Relaxed structures: La12Y3Sc

One point defect at a time was put into La12Y3Sc: Y-on-La antisite (site 3 of 5); La interstitial. The perfect cell has 32 atoms. Its lattice was held, and the atoms relaxed.

A neutral Y-on-La antisite (site 3 of 5) in La12Y3Sc (P4/mmm), 32-atom cell, relaxed in r2SCAN:
{"group": "I4mm", "cell": {"a": 7.374, "c": 41.92}, "sites": [["La", "2a", 0, 0, 0.127], ["La", "2a", 0, 0, 0.2497], ["La", "2a", 0, 0, 0.3739], ["La", "2a", 0, 0, 0.5], ["La", "2a", 0, 0, 0.6257], ["La", "2a", 0, 0, 0.7512], ["La", "2a", 0, 0, 0.999], ["La", "8c", 0.2478, 0.2478, 0.6897], ["La", "8c", 0.248, 0.248, 0.0631], ["La", "8c", 0.2482, 0.2482, 0.3109], ["La", "8c", 0.2491, 0.2491, 0.4364], ["Sc", "4b", 0, 0.5, 0.2506], ["Y", "2a", 0, 0, 0.8734], ["Y", "4b", 0, 0.5, 0.1263], ["Y", "4b", 0, 0.5, 0.3737], ["Y", "4b", 0, 0.5, 0.4995]]}

A neutral Y-on-La antisite (site 3 of 5) in La12Y3Sc (P4/mmm), 32-atom cell, relaxed in PBEsol:
{"group": "I4mm", "cell": {"a": 7.181, "c": 40.78}, "sites": [["La", "2a", 0, 0, 0.1261], ["La", "2a", 0, 0, 0.2501], ["La", "2a", 0, 0, 0.374], ["La", "2a", 0, 0, 0.4997], ["La", "2a", 0, 0, 0.6262], ["La", "2a", 0, 0, 0.7507], ["La", "2a", 0, 0, 0.9995], ["La", "8c", 0.2489, 0.2489, 0.3109], ["La", "8c", 0.249, 0.249, 0.6894], ["La", "8c", 0.2492, 0.2492, 0.0631], ["La", "8c", 0.2495, 0.2495, 0.4367], ["Sc", "4b", 0, 0.5, 0.2504], ["Y", "2a", 0, 0, 0.8737], ["Y", "4b", 0, 0.5, 0.1262], ["Y", "4b", 0, 0.5, 0.3738], ["Y", "4b", 0, 0.5, 0.4996]]}

A neutral La interstitial in La12Y3Sc (P4/mmm), 32-atom cell, relaxed in r2SCAN:
33
Lattice="-5.2142 5.2142 0 5.2142 5.2142 0 0 -5.2142 -20.9599" pbc="T T T"
Y -2.531 -2.608 -20.91
La 0.084 0 -20.945
La -2.525 0.033 -18.374
La 2.68 -0.033 -18.374
La 0.025 2.626 -18.412
La 0.116 -2.626 -18.326
Y 2.619 2.608 -15.857
La 0.083 0.014 -15.838
La 0.081 5.2 -15.811
Y -2.47 2.606 -15.723
La 0 -2.599 -13.504
La 0.165 2.598 -13.263
La -2.581 -0.049 -12.923
La 2.641 0.052 -12.923
La 0.065 0.387 -10.48
Sc -5.045 2.605 -10.48
La -2.141 2.607 -10.48
Sc 2.464 2.608 -10.48
La 0.065 4.826 -10.48
La 2.633 5.165 -8.037
La -2.573 5.266 -8.037
La 0.165 2.598 -7.697
La 0 7.829 -7.456
Y -2.47 2.606 -5.237
La 0.083 0.014 -5.122
Y 2.619 2.608 -5.103
La 0.081 5.2 -5.149
La -2.534 5.181 -2.586
La 2.689 5.247 -2.586
La 0.116 7.802 -2.634
La 0.025 2.626 -2.548
La -5.13 5.214 -0.015
Y -2.531 7.821 -0.05

A neutral La interstitial in La12Y3Sc (P4/mmm), 32-atom cell, relaxed in PBEsol:
33
Lattice="-5.0779 5.0779 0 5.0779 5.0779 0 0 -5.0779 -20.39" pbc="T T T"
Y -2.471 -2.539 -20.349
La -2.47 0.023 -17.877
La 2.608 -0.023 -17.877
La 0.034 2.539 -17.911
La 0.097 -2.539 -17.839
La 0.077 0.012 -15.367
Y 2.551 2.539 -15.429
La 0.077 5.065 -15.366
Y -2.403 2.539 -15.309
La -0.001 -2.539 -13.128
La 0.154 2.539 -12.916
La -2.504 -0.028 -12.623
La 2.575 0.028 -12.622
La 0.068 0.356 -10.195
Sc -4.866 2.538 -10.195
La -2.085 2.539 -10.195
Sc 2.401 2.539 -10.195
La 0.069 4.721 -10.195
La 2.574 5.05 -7.767
La -2.503 5.106 -7.768
La 0.154 2.539 -7.474
La -0.001 7.617 -7.262
Y -2.403 2.539 -5.081
La 0.077 0.012 -5.023
Y 2.551 2.539 -4.961
La 0.077 5.065 -5.024
La 0.097 7.617 -2.551
La 0.034 2.539 -2.479
La -2.47 5.055 -2.513
La 2.608 5.101 -2.513
La -5.003 5.078 -0.001
La 0.075 5.078 0.001
Y -2.471 7.617 -0.041
